Computed properties of ThInTe (P4/nmm)

ThInTe was derived from ThBiTe (P4/nmm) by replacing Bi by In.

Method
The geometry is from r2SCAN (our DFT code, 500 eV cutoff) under symmetry constraints. Values from PBEsol (our DFT code) and the machine-learned potential PET-OMat-S follow a separate relaxation.

Computing times, on virtual CPUs of a shared Intel Xeon (Granite Rapids) server
Method | k-points | One run
r2SCAN (our DFT code) | 9×9×5 | 2.7 min on 1 CPU
PBEsol (our DFT code) | 9×9×5 | 74 s on 1 CPU
TPSS (VASP) | 9×9×5 | not given
PET-OMat-S | n/a | under 1 s on 1 CPU
One run is the wall time to compute the 6-atom cell from scratch, at fixed geometry with those k-points, plus any analysis of its bands, orbitals and charges, which differs between methods.

The density of states is a broadened average over interpolated bands, and can be 20% or more from the value at the Fermi level itself.

Structure
The crystal is tetragonal (P4/nmm). Its primitive cell in extended XYZ format, in Å:
6
Lattice="4.3652 0 0 0 4.3652 0 0 0 9.3843" pbc="T T T"
Te 0 2.183 3.463
Te 2.183 0 5.921
In 0 0 0
In 2.183 2.183 0
Th 0 2.183 6.786
Th 2.183 0 2.598

Properties
Formation energy (eV/atom): r2SCAN gives −0.966, PBEsol gives −0.814, PET-OMat-S gives −0.806
Volume per atom (Å³): r2SCAN gives 29.80, PBEsol gives 28.44, PET-OMat-S gives 30.07
Bulk modulus (GPa): r2SCAN gives 71, PBEsol gives 75, PET-OMat-S gives 64
Density of states at E_F (states/eV per atom): r2SCAN gives 0.55, PBEsol gives 0.54
Shear modulus (GPa): r2SCAN gives 36, PBEsol gives 36, PET-OMat-S gives 29
Debye temperature from elasticity (K): r2SCAN gives 216, PBEsol gives 214, PET-OMat-S gives 196
Highest phonon at Γ (cm⁻¹): PBEsol gives 153, PET-OMat-S gives 143

It has no band gap in r2SCAN, and the states at the Fermi level are mainly In p and Th d.

Stability
At 0 K, PBEsol finds no imaginary vibration at the zone centre.